Relaxed structures: W2MoSi6

Biaxial strain was applied to W2MoSi6 in the (001) plane. Positive strain is tensile. Indices refer to the conventional cell of the ordered crystal (C222). On the hexagonal axes of the simpler crystal in which Mo and W aren't told apart, (001) is of the type {0001}. The atoms and the rest of the lattice relaxed, so that the only stress is the imposed one.

W2MoSi6 (C222), +3% biaxial strain in the (001) plane, relaxed in PBEsol (VASP):
{"group": "C222", "cell": {"a": 4.713, "b": 8.171, "c": 6.475}, "sites": [["Mo", "2c", 0, 0.5, 0.5], ["Si", "4h", 0, 0.1629, 0.5], ["Si", "8l", 0.2463, 0.0816, 0.1674], ["W", "4k", 0.25, 0.25, 0.8334]]}

W2MoSi6 (C222), +3% biaxial strain in the (001) plane, other dimensions held, relaxed in PBEsol (VASP):
{"group": "C222", "cell": {"a": 4.713, "b": 8.171, "c": 6.594}, "sites": [["Mo", "2c", 0, 0.5, 0.5], ["Si", "4h", 0, 0.1632, 0.5], ["Si", "8l", 0.2468, 0.0818, 0.1673], ["W", "4k", 0.25, 0.25, 0.8333]]}
